TiNi5Cu10 (Cmmm)

This crystal was modelled from Ni3Cu5 (Fmmm) by replacing 16.7% of the Ni by Co in an ordered pattern, then replacing Co by Ti.

The geometry is from r2SCAN (VASP, 500 eV cutoff) under symmetry constraints. Single-point runs followed with TM (VASP). Values from PBEsol (VASP) and the machine-learned potential MACE-MPA-0 follow a separate relaxation.

Computing times, on virtual CPUs of a shared AMD EPYC server
Method | k-points | One run
r2SCAN (VASP) | 7×6×6 | 4.9 min on 16 CPUs
PBEsol (VASP) | 7×6×6 | 90 s on 12 CPUs
TM (VASP) | 7×6×6 | 5.5 min on 12 CPUs
MACE-MPA-0 | n/a | under 1 s on 1 CPU
One run is the wall time to compute the 16-atom cell from scratch, at fixed geometry with those k-points, plus any analysis of its bands, orbitals and charges, which differs between methods.

The properties listed below are for a state with no moment on Ni. TM is Tao and Mo's meta-GGA, which comes from an expansion of the density matrix. The density of states is a broadened average over interpolated bands, and can be 20% or more from the value at the Fermi level itself.

data_TiNi5Cu10
_symmetry_space_group_name_H-M 'Cmmm'
_symmetry_Int_Tables_number 65
_cell_length_a 7.125
_cell_length_b 10.004
_cell_length_c 5.115
_cell_angle_alpha 90
_cell_angle_beta 90
_cell_angle_gamma 90
loop_
_atom_site_label
_atom_site_fract_x
_atom_site_fract_y
_atom_site_fract_z
Ti1 0 0 0
Ni1 0 0.5 0.5
Ni2 0 0.2428 0.5
Ni3 0 0.241 0
Cu1 0 0 0.5
Cu2 0 0.5 0
Cu3 0.26 0.1272 0.254

At 0 K, MACE-MPA-0 finds no imaginary vibration in a supercell of 32 atoms.

Property | r2SCAN | PBEsol | MACE-MPA-0 | TM
Formation energy (eV/atom) | 0.009 | −0.014 | −0.006 | n/a
Volume per atom (Å³) | 11.39 | 11.26 | 11.89 | n/a
Bulk modulus (GPa) | n/a | n/a | 145 | n/a
Density of states within 0.4 eV of E_F (states/eV per atom) | 0.66 | 0.72 | n/a | 0.72

It has no band gap in r2SCAN, and the states at the Fermi level are mainly Ni d and Cu d.